Relaxed structures: Ba2HgH6

In Ba2HgH6, every Ba atom was replaced by Ca, Sr or Pb. Each began in the structure of Ba2HgH6, and the atoms and the lattice relaxed within its symmetry.

Ba2HgH6 (I4/mmm), unstable to distortion according to a learned potential, relaxed in PBEsol (GPAW):
{"group": "I4/mmm", "cell": {"a": 4.292, "c": 14.055}, "sites": [["Ba", "4e", 0, 0, 0.1462], ["H", "4c", 0, 0.5, 0], ["H", "4d", 0, 0.5, 0.25], ["H", "4e", 0, 0, 0.3715], ["Hg", "2b", 0, 0, 0.5]]}

Ba2HgH6 (I4/mmm), unstable to distortion according to a learned potential, relaxed in LDA (SIESTA):
{"group": "I4/mmm", "cell": {"a": 4.225, "c": 14.015}, "sites": [["Ba", "4e", 0, 0, 0.1458], ["H", "4c", 0, 0.5, 0], ["H", "4d", 0, 0.5, 0.25], ["H", "4e", 0, 0, 0.3718], ["Hg", "2b", 0, 0, 0.5]]}

Ca2HgH6 (I4/mmm), unstable to distortion according to a learned potential, relaxed in PBEsol (GPAW):
{"group": "I4/mmm", "cell": {"a": 3.948, "c": 12.656}, "sites": [["Ca", "4e", 0, 0, 0.1597], ["H", "4c", 0, 0.5, 0], ["H", "4d", 0, 0.5, 0.25], ["H", "4e", 0, 0, 0.3526], ["Hg", "2b", 0, 0, 0.5]]}

Ca2HgH6 (I4/mmm), unstable to distortion according to a learned potential, relaxed in LDA (SIESTA):
{"group": "I4/mmm", "cell": {"a": 3.887, "c": 12.468}, "sites": [["Ca", "4e", 0, 0, 0.1584], ["H", "4c", 0, 0.5, 0], ["H", "4d", 0, 0.5, 0.25], ["H", "4e", 0, 0, 0.3521], ["Hg", "2b", 0, 0, 0.5]]}

Sr2HgH6 (I4/mmm), unstable to distortion according to a learned potential, relaxed in PBEsol (GPAW):
{"group": "I4/mmm", "cell": {"a": 4.141, "c": 13.102}, "sites": [["H", "4c", 0, 0.5, 0], ["H", "4d", 0, 0.5, 0.25], ["H", "4e", 0, 0, 0.3615], ["Hg", "2b", 0, 0, 0.5], ["Sr", "4e", 0, 0, 0.152]]}

Sr2HgH6 (I4/mmm), unstable to distortion according to a learned potential, relaxed in LDA (SIESTA):
{"group": "I4/mmm", "cell": {"a": 4.081, "c": 13.066}, "sites": [["H", "4c", 0, 0.5, 0], ["H", "4d", 0, 0.5, 0.25], ["H", "4e", 0, 0, 0.362], ["Hg", "2b", 0, 0, 0.5], ["Sr", "4e", 0, 0, 0.1515]]}

Pb2HgH6 (I4/mmm), unstable to distortion according to a learned potential, relaxed in r2SCAN (VASP):
{"group": "I4/mmm", "cell": {"a": 4.292, "c": 12.267}, "sites": [["H", "4c", 0, 0.5, 0], ["H", "4d", 0, 0.5, 0.25], ["H", "4e", 0, 0, 0.3523], ["Hg", "2b", 0, 0, 0.5], ["Pb", "4e", 0, 0, 0.1691]]}

Pb2HgH6 (I4/mmm), unstable to distortion according to a learned potential, relaxed in PBEsol (GPAW):
{"group": "I4/mmm", "cell": {"a": 4.246, "c": 11.988}, "sites": [["H", "4c", 0, 0.5, 0], ["H", "4d", 0, 0.5, 0.25], ["H", "4e", 0, 0, 0.3516], ["Hg", "2b", 0, 0, 0.5], ["Pb", "4e", 0, 0, 0.1655]]}

Pb2HgH6 (I4/mmm), unstable to distortion according to a learned potential, relaxed in LDA (SIESTA):
{"group": "I4/mmm", "cell": {"a": 4.215, "c": 11.965}, "sites": [["H", "4c", 0, 0.5, 0], ["H", "4d", 0, 0.5, 0.25], ["H", "4e", 0, 0, 0.3557], ["Hg", "2b", 0, 0, 0.5], ["Pb", "4e", 0, 0, 0.1619]]}

Sr2HgH6 (I4/mmm), held on the lattice of Ba2HgH6, relaxed in r2SCAN (VASP):
{"group": "I4/mmm", "cell": {"a": 4.373, "c": 14.148}, "sites": [["H", "4c", 0, 0.5, 0], ["H", "4d", 0, 0.5, 0.25], ["H", "4e", 0, 0, 0.3739], ["Hg", "2b", 0, 0, 0.5], ["Sr", "4e", 0, 0, 0.1515]]}

Sr2HgH6 (I4/mmm), held on the lattice of Ba2HgH6, relaxed in PBEsol (GPAW):
{"group": "I4/mmm", "cell": {"a": 4.288, "c": 14.088}, "sites": [["H", "4c", 0, 0.5, 0], ["H", "4d", 0, 0.5, 0.25], ["H", "4e", 0, 0, 0.3715], ["Hg", "2b", 0, 0, 0.5], ["Sr", "4e", 0, 0, 0.152]]}

Sr2HgH6 (I4/mmm), held on the lattice of Ba2HgH6, relaxed in LDA (SIESTA):
{"group": "I4/mmm", "cell": {"a": 4.221, "c": 14.047}, "sites": [["H", "4c", 0, 0.5, 0], ["H", "4d", 0, 0.5, 0.25], ["H", "4e", 0, 0, 0.3718], ["Hg", "2b", 0, 0, 0.5], ["Sr", "4e", 0, 0, 0.1511]]}
